Orthorhombic NbV2Ge6 from first principles

This crystal was built from NbGe2 (P6222) by replacing 66.7% of the Nb by V in an ordered pattern.

Method
r2SCAN: meta-GGA DFT (VASP), gave the structure
PBEsol: plane-wave DFT (VASP), relaxed for itself
PET-MAD-S 1.6: machine-learned potential, relaxed for itself

Computing times, on virtual CPUs of a shared Intel Xeon server
Method | k-points | One run
r2SCAN (VASP) | 7×7×5 | 3.8 min on 2 CPUs
PBEsol (VASP) | 7×7×5 | 4.8 min on 1 CPU
TPSS (VASP) | 7×7×5 | 7.6 min on 1 CPU
r2SCAN-L (VASP) | 7×7×5 | 3 min on 2 CPUs
PET-MAD-S 1.6 | n/a | under 1 s on 1 CPU
One run is the wall time to compute the 9-atom cell from scratch, at fixed geometry with those k-points, plus any analysis of its bands, orbitals and charges, which differs between methods.

Optical values are for the mean permittivity over polarisations, from direct transitions, broadened by 0.1 eV or more, and lack excitons, local fields and phonons. They have a k-mesh of their own (10×10×8), which can leave them a few per cent off. Free electrons have Gaussian fillings of 0.2 eV here, and an assumed damping of 0.1 eV. In tests on known metals, the reflectance of orange or red light was typically 5 points off, but up to 30 in coloured ones such as copper and gold. In tests on known crystals, the index and extinction at 193 nm were typically 0.1 off, and at times 0.6. The density of states is a broadened average over interpolated bands, and can be 20% or more from the value at the Fermi level itself.

Properties
Property | r2SCAN | PBEsol | PET-MAD-S 1.6
Formation energy (eV/atom) | −0.187 | −0.311 | −0.182
Volume per atom (Å³) | 15.04 | 14.83 | 14.99
Reflectance at 589 nm (%) | 55.7 | 56.1 | n/a
Refractive index at 589 nm | 4.52 | 4.52 | n/a
Extinction coefficient at 193 nm | 3.43 | 3.38 | n/a
Bulk modulus (GPa) | n/a | n/a | 136
Density of states within 0.4 eV of E_F (states/eV per atom) | 0.43 | 0.47 | n/a

It has no band gap in r2SCAN, and the states at the Fermi level are mainly V d.

Stability
At 0 K, PET-MAD-S 1.6 finds no imaginary vibration in a supercell of 72 atoms. Its r2SCAN energy of mixing from NbGe2 and VGe2 in the P6222 structure is +13 meV/atom.

Structure
The crystal is orthorhombic (C222). Its primitive cell in POSCAR format:
NbV2Ge6
1.0
4.8724 0 0
-2.4362 4.19 0
0 0 6.6305
Ge Nb V
6 1 2
Direct
0.1647 0.3294 0
0.8404 0.1706 0.339
0.6698 0.8294 0.661
0.8353 0.6706 0
0.1596 0.8294 0.339
0.3302 0.1706 0.661
0.5 0 0
0.5 0.5 0.3312
0 0.5 0.6688